Relaxed structures: Fe2Pd3Pt3

In Fe2Pd3Pt3, every Fe atom was replaced by Cr or Co. Each began in the structure of Fe2Pd3Pt3, and the atoms and the lattice relaxed within its symmetry.

Fe2Pd3Pt3 (Fmmm), spin-polarized, relaxed in r2SCAN:
{"group": "Fmmm", "cell": {"a": 7.673, "b": 7.763, "c": 7.795}, "sites": [["Fe", "8e", 0.25, 0.25, 0], ["Pd", "4a", 0, 0, 0], ["Pd", "8c", 0, 0.25, 0.25], ["Pt", "4b", 0, 0, 0.5], ["Pt", "8d", 0.25, 0, 0.25]]}

Fe2Pd3Pt3 (Fmmm), spin-polarized, relaxed in HSE06:
{"group": "Fmmm", "cell": {"a": 7.602, "b": 7.81, "c": 7.845}, "sites": [["Fe", "8e", 0.25, 0.25, 0], ["Pd", "4a", 0, 0, 0], ["Pd", "8c", 0, 0.25, 0.25], ["Pt", "4b", 0, 0, 0.5], ["Pt", "8d", 0.25, 0, 0.25]]}

Cr2Pd3Pt3 (Fmmm), spin-polarized, not the ground state, relaxed in r2SCAN:
{"group": "Fmmm", "cell": {"a": 7.771, "b": 7.773, "c": 7.844}, "sites": [["Cr", "8d", 0.25, 0, 0.25], ["Pd", "4b", 0, 0, 0.5], ["Pd", "8e", 0.25, 0.25, 0], ["Pt", "4a", 0, 0, 0], ["Pt", "8c", 0, 0.25, 0.25]]}

Cr2Pd3Pt3 (Fmmm), spin-polarized, not the ground state, relaxed in PBEsol:
{"group": "Fmmm", "cell": {"a": 7.663, "b": 7.686, "c": 7.763}, "sites": [["Cr", "8d", 0.25, 0, 0.25], ["Pd", "4b", 0, 0, 0.5], ["Pd", "8e", 0.25, 0.25, 0], ["Pt", "4a", 0, 0, 0], ["Pt", "8c", 0, 0.25, 0.25]]}

Cr2Pd3Pt3 (started in Fmmm), spin-polarized, not the ground state, relaxed in HSE06 (doubtful):
{"group": "Cmme", "cell": {"a": 7.771, "b": 7.866, "c": 7.842}, "sites": [["Cr", "4c", 0, 0, 0], ["Cr", "4d", 0, 0, 0.5], ["Pd", "4g", 0, 0.25, 0.2494], ["Pd", "8l", 0.25, 0, 0.2512], ["Pt", "4e", 0.25, 0.25, 0], ["Pt", "4f", 0.25, 0.25, 0.5], ["Pt", "4g", 0, 0.25, 0.7508]]}

Co2Pd3Pt3 (Fmmm), spin-polarized, not the ground state, relaxed in r2SCAN:
{"group": "Fmmm", "cell": {"a": 7.653, "b": 7.67, "c": 7.802}, "sites": [["Co", "8d", 0.25, 0, 0.25], ["Pd", "4b", 0, 0, 0.5], ["Pd", "8e", 0.25, 0.25, 0], ["Pt", "4a", 0, 0, 0], ["Pt", "8c", 0, 0.25, 0.25]]}
